NbVAsP (Imm2)

This crystal was derived from TaVAsP (Imm2; itself made from TaP by substitution) by replacing Ta by Nb.

PBE: plane-wave DFT (GPAW), gave the structure
PET-OMat-S: machine-learned potential, relaxed for itself

Computing times, on virtual CPUs of a shared server
Method | k-points | One run
PBE (GPAW) | 11×11×11 | 96 s on 4 CPUs
PET-OMat-S | n/a | under 1 s on 1 CPU
One run is the wall time to compute the 4-atom cell from scratch, at fixed geometry with those k-points, plus any analysis of its bands, orbitals and charges, which differs between methods.

The density of states is a broadened average over interpolated bands, and can be 20% or more from the value at the Fermi level itself. The formation energy's elemental references include orthorhombic P. The Fermi velocity is from interpolated bands, which at times puts it 10 to 20% too low.

The crystal is orthorhombic (Imm2). Its primitive cell in JSON:
{"lattice_angstrom": [[0.0, -3.3233, 0.0], [-3.3374, 0.0, 0.0], [1.6687, -1.6617, -5.6493]], "species": ["P", "V", "As", "Nb"], "fractional": [[0.1726, 0.8274, 0.6549], [0.7431, 0.2569, 0.5138], [0.41, 0.09, 0.1799], [0.0063, 0.4937, 0.9874]]}

Formation energy (eV/atom): PBE gives −0.711, PET-OMat-S gives −0.676
Volume per atom (Å³): PBE gives 15.66, PET-OMat-S gives 15.78
Bulk modulus (GPa): PET-OMat-S gives 156
Density of states at E_F (states/eV per atom): PBE gives 0.33
Mean Fermi velocity (10⁵ m/s): PBE gives 2.5

It has no band gap in PBE, and the states at the Fermi level are mainly V d and Nb d.

At 0 K, PET-OMat-S finds no imaginary vibration in a supercell of 16 atoms.